Relaxed structures: NbCo6Al5

In NbCo6Al5, every Al atom was replaced by Ti, Ni, Cu or Ag. Each began in the structure of NbCo6Al5, and the atoms and the lattice relaxed within its symmetry.

NbCo6Al5 (Cmmm), spin-polarized, relaxed in r2SCAN (doubtful):
{"group": "Cmmm", "cell": {"a": 4.08, "b": 12.22, "c": 5.753}, "sites": [["Al", "2d", 0, 0, 0.5], ["Al", "4i", 0, 0.3302, 0], ["Al", "4j", 0, 0.3337, 0.5], ["Co", "4l", 0, 0.5, 0.2537], ["Co", "8n", 0, 0.1671, 0.2534], ["Nb", "2a", 0, 0, 0]]}

NbCo6Al5 (Cmmm), spin-polarized, relaxed in HSE06 (doubtful):
{"group": "Cmmm", "cell": {"a": 4.11, "b": 12.298, "c": 5.781}, "sites": [["Al", "2d", 0, 0, 0.5], ["Al", "4i", 0, 0.3312, 0], ["Al", "4j", 0, 0.335, 0.5], ["Co", "4l", 0, 0.5, 0.2528], ["Co", "8n", 0, 0.1671, 0.2525], ["Nb", "2a", 0, 0, 0]]}

NbCo6Al5 (Cmmm), spin-polarized, relaxed in HISS (doubtful):
{"group": "Cmmm", "cell": {"a": 4.189, "b": 12.582, "c": 5.939}, "sites": [["Al", "2d", 0, 0, 0.5], ["Al", "4i", 0, 0.333, 0], ["Al", "4j", 0, 0.3344, 0.5], ["Co", "4l", 0, 0.5, 0.2509], ["Co", "8n", 0, 0.1677, 0.2503], ["Nb", "2a", 0, 0, 0]]}

NbCo6Ni5 (Cmmm), spin-polarized, unstable to distortion according to a learned potential, relaxed in r2SCAN (doubtful):
{"group": "Cmmm", "cell": {"a": 4.215, "b": 12.609, "c": 5.16}, "sites": [["Co", "4l", 0, 0.5, 0.271], ["Co", "8n", 0, 0.1741, 0.259], ["Nb", "2a", 0, 0, 0], ["Ni", "2d", 0, 0, 0.5], ["Ni", "4i", 0, 0.3376, 0], ["Ni", "4j", 0, 0.3374, 0.5]]}

NbCo6Ni5 (Cmmm), spin-polarized, unstable to distortion according to a learned potential, relaxed in HSE06 (doubtful):
{"group": "Cmmm", "cell": {"a": 4.286, "b": 12.941, "c": 5.359}, "sites": [["Co", "4l", 0, 0.5, 0.2713], ["Co", "8n", 0, 0.173, 0.2527], ["Nb", "2a", 0, 0, 0], ["Ni", "2d", 0, 0, 0.5], ["Ni", "4i", 0, 0.335, 0], ["Ni", "4j", 0, 0.3371, 0.5]]}

NbCo6Cu5 (Cmmm), spin-polarized, relaxed in r2SCAN (doubtful):
{"group": "Cmmm", "cell": {"a": 3.698, "b": 10.006, "c": 7.665}, "sites": [["Co", "4l", 0, 0.5, 0.2499], ["Co", "8n", 0, 0.1678, 0.2579], ["Cu", "2d", 0, 0, 0.5], ["Cu", "4i", 0, 0.3225, 0], ["Cu", "4j", 0, 0.3347, 0.5], ["Nb", "2a", 0, 0, 0]]}

NbCo6Cu5 (Cmmm), spin-polarized, relaxed in HSE06 (doubtful):
{"group": "Cmmm", "cell": {"a": 3.792, "b": 10.178, "c": 7.83}, "sites": [["Co", "4l", 0, 0.5, 0.2482], ["Co", "8n", 0, 0.1665, 0.2575], ["Cu", "2d", 0, 0, 0.5], ["Cu", "4i", 0, 0.323, 0], ["Cu", "4j", 0, 0.3337, 0.5], ["Nb", "2a", 0, 0, 0]]}

NbCo6Cu5 (Cmmm), spin-polarized, relaxed in HISS (doubtful):
{"group": "Cmmm", "cell": {"a": 3.799, "b": 10.486, "c": 7.729}, "sites": [["Co", "4l", 0, 0.5, 0.251], ["Co", "8n", 0, 0.1671, 0.2588], ["Cu", "2d", 0, 0, 0.5], ["Cu", "4i", 0, 0.3237, 0], ["Cu", "4j", 0, 0.3338, 0.5], ["Nb", "2a", 0, 0, 0]]}

NbCo6Ag5 (Cmmm), spin-polarized, unstable to distortion according to a learned potential, relaxed in r2SCAN (doubtful):
{"group": "Cmmm", "cell": {"a": 3.879, "b": 11.303, "c": 7.913}, "sites": [["Ag", "2d", 0, 0, 0.5], ["Ag", "4i", 0, 0.3298, 0], ["Ag", "4j", 0, 0.3329, 0.5], ["Co", "4l", 0, 0.5, 0.2413], ["Co", "8n", 0, 0.1603, 0.2473], ["Nb", "2a", 0, 0, 0]]}

NbCo6Ag5 (Cmmm), spin-polarized, unstable to distortion according to a learned potential, relaxed in HSE06 (doubtful):
{"group": "Cmmm", "cell": {"a": 3.912, "b": 11.807, "c": 7.95}, "sites": [["Ag", "2d", 0, 0, 0.5], ["Ag", "4i", 0, 0.3305, 0], ["Ag", "4j", 0, 0.3324, 0.5], ["Co", "4l", 0, 0.5, 0.2393], ["Co", "8n", 0, 0.1598, 0.2489], ["Nb", "2a", 0, 0, 0]]}

NbCo6Ag5 (Cmmm), spin-polarized, unstable to distortion according to a learned potential, relaxed in HISS (doubtful):
{"group": "Cmmm", "cell": {"a": 4.008, "b": 11.715, "c": 7.929}, "sites": [["Ag", "2d", 0, 0, 0.5], ["Ag", "4i", 0, 0.3297, 0], ["Ag", "4j", 0, 0.3325, 0.5], ["Co", "4l", 0, 0.5, 0.2418], ["Co", "8n", 0, 0.1616, 0.2494], ["Nb", "2a", 0, 0, 0]]}

NbCo6Cu5 (Cmmm), held on the lattice of NbCo6Al5, spin-polarized, relaxed in PBEsol:
{"group": "Cmmm", "cell": {"a": 4.068, "b": 12.185, "c": 5.715}, "sites": [["Co", "4l", 0, 0.5, 0.2578], ["Co", "8n", 0, 0.1712, 0.2566], ["Cu", "2d", 0, 0, 0.5], ["Cu", "4i", 0, 0.3339, 0], ["Cu", "4j", 0, 0.3371, 0.5], ["Nb", "2a", 0, 0, 0]]}

NbCo6Cu5 (Cmmm), held on the lattice of NbCo6Al5, spin-polarized, relaxed in r2SCAN (doubtful):
{"group": "Cmmm", "cell": {"a": 4.081, "b": 12.222, "c": 5.751}, "sites": [["Co", "4l", 0, 0.5, 0.2515], ["Co", "8n", 0, 0.1785, 0.2645], ["Cu", "2d", 0, 0, 0.5], ["Cu", "4i", 0, 0.3354, 0], ["Cu", "4j", 0, 0.3446, 0.5], ["Nb", "2a", 0, 0, 0]]}

NbCo6Cu5 (Cmmm), held on the lattice of NbCo6Al5, spin-polarized, relaxed in HSE06 (doubtful):
{"group": "Cmmm", "cell": {"a": 4.112, "b": 12.302, "c": 5.78}, "sites": [["Co", "4l", 0, 0.5, 0.2632], ["Co", "8n", 0, 0.1741, 0.2582], ["Cu", "2d", 0, 0, 0.5], ["Cu", "4i", 0, 0.3368, 0], ["Cu", "4j", 0, 0.3371, 0.5], ["Nb", "2a", 0, 0, 0]]}

NbCo6Cu5 (Cmmm), held on the lattice of NbCo6Al5, spin-polarized, relaxed in HISS (doubtful):
{"group": "Cmmm", "cell": {"a": 4.186, "b": 12.57, "c": 5.891}, "sites": [["Co", "4l", 0, 0.5, 0.2614], ["Co", "8n", 0, 0.1735, 0.258], ["Cu", "2d", 0, 0, 0.5], ["Cu", "4i", 0, 0.3381, 0], ["Cu", "4j", 0, 0.3375, 0.5], ["Nb", "2a", 0, 0, 0]]}
